Relaxed structures: ScHCl

Sheets with different numbers of (0001) layers were taken from layered ScHCl, stacked as in the bulk. Each sheet stands free in vacuum, and its atoms and in-plane lattice relaxed.

ScHCl (R-3m), relaxed in r2SCAN+D3(BJ) (our DFT code):
{"group": "R-3m", "cell": {"a": 3.468, "c": 26.308}, "sites": [["Cl", "6c", 0, 0, 0.3912], ["H", "6c", 0, 0, 0.1949], ["Sc", "6c", 0, 0, 0.119]]}

ScHCl (R-3m), relaxed in rVV10 (our DFT code):
{"group": "R-3m", "cell": {"a": 3.505, "c": 26.301}, "sites": [["Cl", "6c", 0, 0, 0.3901], ["H", "6c", 0, 0, 0.195], ["Sc", "6c", 0, 0, 0.1185]]}

ScHCl (R-3m), relaxed in vdW-DF-C09 (SIESTA):
{"group": "R-3m", "cell": {"a": 3.452, "c": 26.066}, "sites": [["Cl", "6c", 0, 0, 0.39], ["H", "6c", 0, 0, 0.1951], ["Sc", "6c", 0, 0, 0.1185]]}

A sheet of ScHCl (R-3m), 1 layer, relaxed in r2SCAN+D3(BJ) (our DFT code):
6
Lattice="3.4702 0 0 -1.7351 3.0053 0 0 0 18.7808" pbc="T T F"
Cl 1.735 1.002 6.522
Sc 0 0 8.137
H 0 2.004 8.647
H 0 0 10.134
Sc 0 2.004 10.644
Cl 1.735 1.002 12.258

A sheet of ScHCl (R-3m), 1 layer, relaxed in rVV10 (our DFT code):
6
Lattice="3.5022 0 0 -1.7511 3.033 0 0 0 18.7808" pbc="T T F"
Cl 1.751 1.011 6.494
Sc 0 0 8.121
H 0 2.022 8.646
H 0 0 10.135
Sc 0 2.022 10.66
Cl 1.751 1.011 12.287

A sheet of ScHCl (R-3m), 1 layer, relaxed in vdW-DF-C09 (SIESTA):
6
Lattice="3.4467 0 0 -1.7234 2.985 0 0 0 18.7808" pbc="T T F"
Cl 1.723 0.995 6.517
Sc 0 0 8.133
H 0 1.99 8.651
H 0 0 10.13
Sc 0 1.99 10.648
Cl 1.723 0.995 12.264

A sheet of ScHCl (R-3m), 2 layers, relaxed in r2SCAN+D3(BJ) (our DFT code):
12
Lattice="3.4691 0 0 -1.7346 3.0043 0 0 0 27.5517" pbc="T T F"
Cl 1.735 1.001 6.519
Sc 0 0 8.133
H 0 2.003 8.644
H 0 0 10.13
Sc 0 2.003 10.64
Cl 1.735 1.001 12.25
Cl 0 0 15.302
Sc 0 2.003 16.911
H 1.735 1.001 17.422
H 0 2.003 18.908
Sc 1.735 1.001 19.418
Cl 0 0 21.033

A sheet of ScHCl (R-3m), 2 layers, relaxed in rVV10 (our DFT code):
12
Lattice="3.5026 0 0 -1.7513 3.0334 0 0 0 27.5517" pbc="T T F"
Cl 1.751 1.011 6.487
Sc 0 0 8.114
H 0 2.022 8.638
H 0 0 10.128
Sc 0 2.022 10.652
Cl 1.751 1.011 12.277
Cl 0 0 15.275
Sc 0 2.022 16.899
H 1.751 1.011 17.424
H 0 2.022 18.913
Sc 1.751 1.011 19.438
Cl 0 0 21.065

A sheet of ScHCl (R-3m), 2 layers, relaxed in vdW-DF-C09 (SIESTA):
12
Lattice="3.4484 0 0 -1.7242 2.9864 0 0 0 27.5517" pbc="T T F"
Cl 1.724 0.995 6.546
Sc 0 0 8.161
H 0 1.991 8.679
H 0 0 10.159
Sc 0 1.991 10.678
Cl 1.724 0.995 12.291
Cl 0 0 15.261
Sc 0 1.991 16.874
H 1.724 0.995 17.393
H 0 1.991 18.872
Sc 1.724 0.995 19.391
Cl 0 0 21.005

A sheet of ScHCl (R-3m), 3 layers, relaxed in r2SCAN+D3(BJ) (our DFT code):
18
Lattice="3.4687 0 0 -1.7343 3.004 0 0 0 36.3227" pbc="T T F"
Cl 1.734 1.001 6.515
Sc 0 0 8.13
H 0 2.003 8.64
H 0 0 10.126
Sc 0 2.003 10.637
Cl 1.734 1.001 12.246
Cl 0 0 15.299
Sc 0 2.003 16.908
H 1.734 1.001 17.418
H 0 2.003 18.905
Sc 1.734 1.001 19.414
Cl 0 0 21.024
Cl 0 2.003 24.076
Sc 1.734 1.001 25.686
H 0 0 26.196
H 1.734 1.001 27.683
Sc 0 0 28.193
Cl 0 2.003 29.808

A sheet of ScHCl (R-3m), 3 layers, relaxed in rVV10 (our DFT code):
18
Lattice="3.5029 0 0 -1.7514 3.0336 0 0 0 36.3227" pbc="T T F"
Cl 1.751 1.011 6.485
Sc 0 0 8.112
H 0 2.022 8.636
H 0 0 10.126
Sc 0 2.022 10.65
Cl 1.751 1.011 12.274
Cl 0 0 15.269
Sc 0 2.022 16.892
H 1.751 1.011 17.416
H 0 2.022 18.906
Sc 1.751 1.011 19.431
Cl 0 0 21.054
Cl 0 2.022 24.049
Sc 1.751 1.011 25.673
H 0 0 26.197
H 1.751 1.011 27.687
Sc 0 0 28.211
Cl 0 2.022 29.838

A sheet of ScHCl (R-3m), 3 layers, relaxed in vdW-DF-C09 (SIESTA):
18
Lattice="3.4484 0 0 -1.7242 2.9864 0 0 0 36.3227" pbc="T T F"
Cl 1.724 0.995 6.551
Sc 0 0 8.165
H 0 1.991 8.684
H 0 0 10.163
Sc 0 1.991 10.683
Cl 1.724 0.995 12.296
Cl 0 0 15.287
Sc 0 1.991 16.901
H 1.724 0.995 17.422
H 0 1.991 18.901
Sc 1.724 0.995 19.422
Cl 0 0 21.036
Cl 0 1.991 24.027
Sc 1.724 0.995 25.64
H 0 0 26.16
H 1.724 0.995 27.639
Sc 0 0 28.158
Cl 0 1.991 29.772
